Relaxed structures: AgAl5

In AgAl5, one Al atom in 30 (next to 2 Ag and 10 Al) was replaced by Ga, In or Sn. All runs used one cell of 36 atoms, in which the atoms and the lattice relaxed.

Ga substituting for Al (next to 2 Ag and 10 Al) in AgAl5 (C2/m), 1 in 30, relaxed in r2SCAN (VASP):
36
Lattice="5.8049 4.3439 4.5328 5.8049 -4.3439 4.5328 3.2699 0 -9.0096" pbc="T T T"
Al 4.959 0 -6.76
Al 4.136 -1.448 -4.515
Ag 9.073 -1.448 -4.474
Ag 1.642 -0.002 -4.502
Al 6.563 -0.006 -4.466
Al 4.137 1.447 -4.52
Ag 9.038 1.439 -4.481
Al 8.253 -2.895 -2.223
Al 5.742 -1.448 -2.227
Al 10.764 -1.448 -2.217
Al 3.335 0.008 -2.244
Al 8.253 -0.001 -2.223
Al 5.751 1.449 -2.232
Al 10.764 1.448 -2.228
Al 8.262 2.896 -2.226
Ga 2.529 -1.448 -0.018
Ag 7.444 -1.448 0.036
Al 4.959 0.01 0.044
Al 9.941 0.001 0.013
Ag 7.447 1.45 0.031
Al 12.374 -1.448 0.066
Ag 14.843 0.009 0.052
Al 12.368 1.454 0.067
Al 6.631 -2.899 2.287
Al 4.122 -1.448 2.278
Al 9.144 -1.448 2.286
Al 6.631 0.003 2.287
Al 11.555 -0.001 2.301
Al 4.102 1.445 2.267
Al 9.14 1.44 2.289
Al 6.614 2.896 2.291
Al 8.305 -2.887 4.518
Al 8.305 -0.009 4.518
Al 10.746 -1.448 4.575
Al 10.764 1.438 4.576
Al 9.907 0.003 6.799

Ga substituting for Al (next to 2 Ag and 10 Al) in AgAl5 (C2/m), 1 in 30, relaxed in PBEsol (VASP):
36
Lattice="5.8105 4.3574 4.5454 5.8105 -4.3574 4.5454 3.2635 0 -9.0224" pbc="T T T"
Al 4.953 -0.002 -6.768
Al 6.575 -2.899 -4.468
Al 4.121 -1.452 -4.518
Ag 9.07 -1.452 -4.475
Ag 1.639 -0.002 -4.508
Al 6.575 -0.006 -4.468
Ag 9.041 1.444 -4.481
Al 4.122 1.451 -4.523
Al 8.254 -2.904 -2.22
Al 5.746 -1.452 -2.226
Al 10.762 -1.452 -2.211
Al 3.33 0.007 -2.243
Al 8.254 -0.001 -2.22
Al 5.755 1.453 -2.232
Al 10.763 1.454 -2.223
Al 8.263 2.905 -2.223
Al 4.972 -2.914 0.047
Ga 2.511 -1.452 -0.018
Ag 7.448 -1.452 0.042
Al 4.972 0.009 0.047
Al 9.933 0.002 0.023
Ag 7.449 1.454 0.037
Al 4.957 2.905 0.046
Al 12.392 -1.452 0.076
Ag 14.852 0.009 0.065
Al 6.635 -2.907 2.296
Al 4.127 -1.452 2.281
Al 9.145 -1.452 2.299
Al 6.635 0.002 2.296
Al 11.565 -0.001 2.314
Al 4.109 1.45 2.273
Al 9.141 1.445 2.303
Al 6.621 2.905 2.302
Al 8.298 -2.898 4.533
Al 8.298 -0.007 4.533
Al 9.92 0.003 6.818

In substituting for Al (next to 2 Ag and 10 Al) in AgAl5 (C2/m), 1 in 30, relaxed in r2SCAN (VASP):
36
Lattice="5.8232 4.3658 4.5615 5.8232 -4.3658 4.5615 3.2777 0 -9.0637" pbc="T T T"
Al 4.96 0.032 -6.746
Al 6.579 -2.895 -4.482
Al 4.143 -1.455 -4.537
Ag 1.656 -0.002 -4.532
Al 6.579 -0.015 -4.482
Ag 9.008 1.425 -4.509
Al 3.369 0.04 -2.294
Al 8.274 -2.904 -2.23
Al 5.754 -1.455 -2.236
Al 10.802 -1.455 -2.219
Al 8.274 -0.007 -2.23
Al 10.783 1.423 -2.185
Al 5.781 1.463 -2.248
Al 8.3 2.911 -2.235
Al 9.975 -2.896 0.02
Ag 7.466 -1.455 0.032
Al 5.015 0.03 0.045
Al 9.975 -0.014 0.02
Ag 7.479 1.457 0.029
Al 12.418 -1.455 0.068
Ag 14.832 0.03 0.052
Al 6.572 2.911 2.236
Al 6.661 -2.915 2.306
Al 4.168 -1.455 2.327
Al 9.172 -1.455 2.292
Al 6.661 0.004 2.306
Al 11.604 -0.008 2.314
Al 4.112 1.444 2.274
Al 9.192 1.415 2.267
Al 8.337 -2.865 4.547
Al 8.337 -0.046 4.547
In 8.286 2.911 4.537
Ag 5.847 -1.455 4.579
Al 10.77 -1.455 4.58
Al 10.838 1.425 4.607
Al 9.935 0.012 6.835

In substituting for Al (next to 2 Ag and 10 Al) in AgAl5 (C2/m), 1 in 30, relaxed in PBEsol (VASP):
36
Lattice="5.8271 4.3768 4.5754 5.8271 -4.3768 4.5754 3.2702 0 -9.079" pbc="T T T"
Al 4.953 0.031 -6.756
Al 6.589 -2.903 -4.485
Ag 9.117 -1.459 -4.486
Ag 1.653 -0.002 -4.54
Al 6.589 -0.014 -4.485
Ag 9.012 1.427 -4.51
Al 6.607 2.918 -4.498
Al 3.361 0.04 -2.294
Al 8.271 -2.911 -2.226
Al 5.753 -1.459 -2.238
Al 10.796 -1.459 -2.211
Al 8.271 -0.007 -2.226
Al 10.78 1.428 -2.18
Al 5.783 1.467 -2.249
Al 8.301 2.918 -2.234
Al 5.026 -2.947 0.048
Al 9.961 -2.903 0.029
Ag 7.463 -1.459 0.037
Al 5.026 0.029 0.048
Al 9.961 -0.015 0.029
Ag 7.48 1.461 0.036
Al 9.953 2.918 0.033
Ag 14.839 0.032 0.066
Al 6.58 2.918 2.248
Al 6.661 -2.922 2.316
Al 4.171 -1.459 2.331
Al 9.168 -1.459 2.306
Al 6.661 0.004 2.316
Al 11.61 -0.008 2.327
Al 4.119 1.447 2.281
Al 9.188 1.419 2.281
Al 8.325 -2.876 4.566
Al 10.787 -1.459 4.596
Al 8.325 -0.042 4.566
In 8.283 2.918 4.553
Al 9.946 0.011 6.856

Sn substituting for Al (next to 2 Ag and 10 Al) in AgAl5 (C2/m), 1 in 30, relaxed in r2SCAN (VASP):
36
Lattice="5.8288 4.3609 4.5764 5.8288 -4.3609 4.5764 3.2767 0 -9.088" pbc="T T T"
Al 4.952 0.038 -6.755
Al 6.577 -2.889 -4.487
Al 4.137 -1.454 -4.539
Ag 9.128 -1.454 -4.491
Ag 1.667 -0.004 -4.544
Al 6.577 -0.018 -4.487
Ag 8.977 1.42 -4.526
Al 3.377 0.061 -2.303
Al 5.794 1.467 -2.253
Al 8.28 -2.899 -2.231
Al 5.759 -1.454 -2.238
Al 10.801 -1.454 -2.222
Al 8.28 -0.008 -2.231
Al 10.78 1.416 -2.179
Al 8.31 2.907 -2.24
Al 5.042 -2.947 0.047
Al 9.979 -2.887 0.024
Ag 7.474 -1.454 0.042
Al 5.042 0.04 0.047
Al 9.979 -0.02 0.024
Ag 7.496 1.458 0.032
Al 12.423 -1.454 0.067
Ag 14.805 0.034 0.051
Al 6.565 2.907 2.235
Al 6.676 -2.913 2.319
Al 4.19 -1.454 2.344
Al 9.181 -1.454 2.304
Al 6.676 0.006 2.319
Al 11.623 -0.013 2.323
Al 4.11 1.439 2.272
Al 9.205 1.393 2.273
Sn 8.302 2.907 4.547
Al 8.338 -2.853 4.563
Al 10.781 -1.454 4.591
Al 8.338 -0.054 4.563
Al 9.939 0.014 6.848

Sn substituting for Al (next to 2 Ag and 10 Al) in AgAl5 (C2/m), 1 in 30, relaxed in PBEsol (VASP):
36
Lattice="5.8327 4.3767 4.5859 5.8327 -4.3767 4.5859 3.2713 0 -9.097" pbc="T T T"
Al 4.946 0.038 -6.761
Al 6.588 -2.9 -4.487
Ag 9.124 -1.459 -4.488
Ag 1.664 -0.004 -4.55
Al 6.588 -0.018 -4.487
Ag 8.984 1.424 -4.527
Al 6.608 2.918 -4.509
Al 3.368 0.062 -2.302
Al 5.797 1.473 -2.252
Al 8.279 -2.91 -2.229
Al 5.758 -1.459 -2.237
Al 10.799 -1.459 -2.215
Al 8.279 -0.008 -2.229
Al 10.779 1.421 -2.175
Al 8.312 2.918 -2.24
Al 9.967 -2.896 0.03
Ag 7.473 -1.459 0.043
Al 9.967 -0.022 0.03
Ag 7.497 1.463 0.036
Al 9.953 2.918 0.044
Al 5.053 -2.955 0.051
Al 5.053 0.037 0.051
Ag 14.817 0.035 0.059
Al 6.573 2.918 2.243
Al 6.678 -2.923 2.326
Al 4.195 -1.459 2.348
Al 9.178 -1.459 2.313
Al 6.678 0.005 2.326
Al 11.63 -0.014 2.334
Al 4.117 1.443 2.278
Al 9.201 1.397 2.284
Al 8.328 -2.867 4.575
Al 10.795 -1.459 4.605
Al 8.328 -0.051 4.575
Sn 8.296 2.918 4.557
Al 9.95 0.016 6.864
